Crystal record: VW2Ge2Si4 (Fmmm)

The starting structure is that of WSi2 (I4/mmm), with 1/3 of the Si replaced by Ge and 1/3 of the W replaced by V in one ordered arrangement.

Method
VASP relaxed the cell in PBE, with PBE PAW potentials (Si, V_sv, Ge_d, W_sv), a 500 eV cutoff, Gaussian smearing of 0.1 eV. A copy was also relaxed with the machine-learned potential PET-MAD-S 1.6.

Computing times, on virtual CPUs of a shared server
Method | k-points | One run
PBE (VASP) | 8×8×8 | 5.5 min on 1 CPU
PET-MAD-S 1.6 | n/a | under 1 s on 1 CPU
One run is the wall time to compute the 9-atom cell from scratch, at fixed geometry with those k-points, plus any analysis of its bands, orbitals and charges, which differs between methods.

The density of states is a broadened average over interpolated bands, and can be 20% or more from the value at the Fermi level itself.

Structure
data_VW2Ge2Si4
_symmetry_space_group_name_H-M 'Fmmm'
_symmetry_Int_Tables_number 69
_cell_length_a 4.588
_cell_length_b 7.971
_cell_length_c 13.811
_cell_angle_alpha 90
_cell_angle_beta 90
_cell_angle_gamma 90
loop_
_atom_site_label
_atom_site_fract_x
_atom_site_fract_y
_atom_site_fract_z
Si1 0 0.1631 0.1668
V1 0 0 0
Ge1 0 0.3329 0
W1 0 0 0.3308

Properties
Property | PBE | PET-MAD-S 1.6
Formation energy (eV/atom) | −0.238 | −0.200
Volume per atom (Å³) | 14.03 | 13.65
Bulk modulus (GPa) | n/a | 183
Density of states at E_F (states/eV per atom) | 0.35 | n/a
Shear modulus (GPa) | n/a | 156
Debye temperature from elasticity (K) | n/a | 566
Highest phonon at Γ (cm⁻¹) | n/a | 416

It has no band gap in PBE, and the states at the Fermi level are mainly V d and W d.

Stability
At 0 K, PBE in the program GPAW finds no imaginary vibration at the zone centre.